ScTaGa2 (Pmm2)

This crystal was modelled from ScNbGa2 (Pmm2; itself made from HfZr by substitution) by replacing Nb by Ta.

How was it computed?
VASP relaxed the cell in PBEsol, with PBE PAW potentials (Sc_sv, Ga_d, Ta_pv), a 450 eV cutoff, Gaussian smearing of 0.1 eV. That geometry also served for r2SCAN (VASP). A copy was also relaxed with the machine-learned potential PET-OMAD-S.

Computing times, on virtual CPUs of a shared server
Method | k-points | One run
PBEsol (VASP) | 13×8×7 | 3.8 min on 1 CPU
r2SCAN (VASP) | 13×8×7 | 5.5 min on 2 CPUs
PET-OMAD-S | n/a | under 1 s on 1 CPU
One run is the wall time to compute the 4-atom cell from scratch, at fixed geometry with those k-points, plus any analysis of its bands, orbitals and charges, which differs between methods.

A machine-learned potential finds that this structure, once disturbed, distorts and gains at least 121 meV per atom. The density of states is a broadened average over interpolated bands, and can be 20% or more from the value at the Fermi level itself. The Fermi velocity is from interpolated bands, which at times puts it 10 to 20% too low.

Where are the atoms?
The crystal is orthorhombic (Pmm2). Its primitive cell in extended XYZ format, in Å:
4
Lattice="2.9046 0 0 0 4.5642 0 0 0 5.3458" pbc="T T T"
Sc 0 2.282 3.563
Ga 0 0 0.099
Ga 1.452 0 2.508
Ta 1.452 2.282 0.957

What is known of its stability?
At 0 K, PET-OMAD-S finds it unstable against strain.

What does the calculation predict?
Property | Method and value
Formation energy (eV/atom) | PBEsol gives −0.228, PET-OMAD-S gives −0.253
Volume per atom (Å³) | PBEsol gives 17.72, PET-OMAD-S gives 17.69
Density of states at E_F (states/eV per atom) | PBEsol gives 0.71, r2SCAN gives 0.63
Mean Fermi velocity (10⁵ m/s) | PBEsol gives 3.1, r2SCAN gives 3.4

It has no band gap in PBEsol, and the states at the Fermi level are mainly Ta d and Sc d.